Relaxed structures: BaH2

Films of BaH2 with (100) faces were cut to different thicknesses. Each has the bulk's composition, and bare surfaces. The in-plane lattice was held at the bulk's, and all atoms relaxed.

The (100) surface of BaH2 (Pnma), 6.6 Å film, relaxed in r2SCAN (VASP):
12
Lattice="4.1474 0 0 0 7.8509 0 0 0 19.2745" pbc="T T F"
H 1.037 6.367 6.842
H 1.037 3.267 7.081
Ba 3.111 4.873 7.759
Ba 1.037 0.847 8.043
H 3.111 7.359 8.682
H 3.111 2.462 9.371
H 1.037 5.389 9.903
H 1.037 0.492 10.592
Ba 3.111 7.004 11.232
Ba 1.037 2.978 11.516
H 3.111 4.584 12.194
H 3.111 1.483 12.432

The (100) surface of BaH2 (Pnma), 6.6 Å film, relaxed in PBEsol (VASP):
12
Lattice="4.1104 0 0 0 7.7022 0 0 0 19.2745" pbc="T T F"
H 1.028 6.206 6.899
H 1.028 3.206 7.182
Ba 3.083 4.763 7.819
Ba 1.028 0.804 8.067
H 3.083 7.204 8.697
H 3.083 2.353 9.392
H 1.028 5.349 9.882
H 1.028 0.498 10.578
Ba 3.083 6.899 11.207
Ba 1.028 2.94 11.455
H 3.083 4.497 12.093
H 3.083 1.497 12.375

The (100) surface of BaH2 (Pnma), 9.9 Å film, relaxed in r2SCAN (VASP):
18
Lattice="4.1474 0 0 0 7.8509 0 0 0 22.5903" pbc="T T F"
H 1.037 6.384 6.776
H 1.037 3.255 7.081
Ba 3.111 4.889 7.696
Ba 1.037 0.827 8.035
H 3.111 7.357 8.676
H 3.111 2.473 9.341
H 1.037 5.377 9.784
H 1.037 0.553 10.604
Ba 1.037 3.045 11.318
Ba 3.111 6.97 11.273
H 3.111 4.478 11.987
H 3.111 1.452 12.806
H 1.037 6.399 13.25
H 1.037 3.431 13.914
Ba 3.111 4.753 14.555
Ba 1.037 0.964 14.894
H 3.111 7.181 15.51
H 3.111 2.459 15.814

The (100) surface of BaH2 (Pnma), 9.9 Å film, relaxed in PBEsol (VASP):
18
Lattice="4.1104 0 0 0 7.7022 0 0 0 22.5903" pbc="T T F"
H 1.028 6.234 6.873
H 1.028 3.199 7.24
Ba 3.083 4.788 7.793
Ba 1.028 0.789 8.116
H 3.083 7.205 8.744
H 3.083 2.378 9.394
H 1.028 5.353 9.805
H 1.028 0.554 10.647
Ba 1.028 3.013 11.296
Ba 3.083 6.864 11.294
H 3.083 4.405 11.943
H 3.083 1.502 12.785
H 1.028 6.229 13.196
H 1.028 3.353 13.847
Ba 3.083 4.64 14.474
Ba 1.028 0.937 14.797
H 3.083 7.05 15.35
H 3.083 2.383 15.717

The (100) surface of BaH2 (Pnma), 13.3 Å film, relaxed in r2SCAN (VASP):
24
Lattice="4.1474 0 0 0 7.8509 0 0 0 25.9061" pbc="T T F"
H 1.037 6.395 6.738
H 1.037 3.259 7.02
Ba 3.111 4.893 7.643
Ba 1.037 0.841 7.999
H 3.111 7.36 8.627
H 3.111 2.49 9.299
H 1.037 5.37 9.74
H 1.037 0.563 10.579
Ba 3.111 6.949 11.213
Ba 1.037 3.061 11.302
H 3.111 4.474 11.985
H 3.111 1.435 12.751
H 1.037 6.416 13.155
H 1.037 3.377 13.921
Ba 3.111 4.79 14.605
Ba 1.037 0.902 14.693
H 3.111 7.288 15.327
H 3.111 2.481 16.166
H 1.037 5.361 16.608
H 1.037 0.491 17.279
Ba 3.111 7.01 17.907
Ba 1.037 2.958 18.263
H 3.111 4.592 18.886
H 3.111 1.456 19.168

The (100) surface of BaH2 (Pnma), 13.3 Å film, relaxed in PBEsol (VASP):
24
Lattice="4.1104 0 0 0 7.7022 0 0 0 25.9061" pbc="T T F"
H 1.028 6.246 6.877
H 1.028 3.201 7.204
Ba 3.083 4.788 7.774
Ba 1.028 0.805 8.118
H 3.083 7.205 8.727
H 3.083 2.396 9.394
H 1.028 5.331 9.8
H 1.028 0.559 10.663
Ba 1.028 3.021 11.333
Ba 3.083 6.834 11.266
H 3.083 4.395 11.996
H 3.083 1.465 12.762
H 1.028 6.237 13.145
H 1.028 3.307 13.91
Ba 1.028 0.868 14.64
Ba 3.083 4.681 14.573
H 3.083 7.144 15.243
H 3.083 2.371 16.106
H 1.028 5.307 16.512
H 1.028 0.497 17.179
Ba 3.083 6.897 17.788
Ba 1.028 2.914 18.132
H 3.083 4.501 18.702
H 3.083 1.457 19.029

The (100) surface of BaH2 (Pnma), 16.6 Å film, relaxed in r2SCAN (VASP):
30
Lattice="4.1474 0 0 0 7.8509 0 0 0 29.222" pbc="T T F"
H 1.037 6.391 6.695
H 1.037 3.258 6.974
Ba 3.111 4.889 7.602
Ba 1.037 0.84 7.952
H 3.111 7.359 8.579
H 3.111 2.485 9.259
H 1.037 5.365 9.699
H 1.037 0.559 10.528
Ba 3.111 6.949 11.163
Ba 1.037 3.052 11.266
H 3.111 4.473 11.935
H 3.111 1.421 12.713
H 1.037 6.42 13.11
H 1.037 3.367 13.898
Ba 3.111 4.811 14.547
Ba 1.037 0.885 14.675
H 3.111 7.293 15.324
H 3.111 2.495 16.112
H 1.037 5.346 16.509
H 1.037 0.547 17.287
Ba 3.111 6.977 17.956
Ba 1.037 3.024 18.059
H 3.111 4.485 18.694
H 3.111 1.439 19.523
H 1.037 6.41 19.963
H 1.037 3.433 20.643
Ba 3.111 4.765 21.27
Ba 1.037 0.964 21.62
H 3.111 7.183 22.247
H 3.111 2.466 22.527

The (100) surface of BaH2 (Pnma), 16.6 Å film, relaxed in PBEsol (VASP):
30
Lattice="4.1104 0 0 0 7.7022 0 0 0 29.222" pbc="T T F"
H 1.028 6.24 6.867
H 1.028 3.199 7.193
Ba 3.083 4.784 7.769
Ba 1.028 0.803 8.103
H 3.083 7.205 8.712
H 3.083 2.386 9.392
H 1.028 5.326 9.794
H 1.028 0.558 10.644
Ba 1.028 3.013 11.336
Ba 3.083 6.84 11.252
H 3.083 4.4 11.98
H 3.083 1.455 12.764
H 1.028 6.252 13.139
H 1.028 3.302 13.928
Ba 3.083 4.709 14.549
Ba 1.028 0.858 14.673
H 3.083 7.153 15.294
H 3.083 2.401 16.083
H 1.028 5.306 16.458
H 1.028 0.549 17.242
Ba 3.083 6.864 17.886
Ba 1.028 2.989 17.97
H 3.083 4.409 18.578
H 3.083 1.475 19.428
H 1.028 6.238 19.83
H 1.028 3.353 20.51
Ba 3.083 4.654 21.119
Ba 1.028 0.933 21.453
H 3.083 7.05 22.029
H 3.083 2.389 22.355
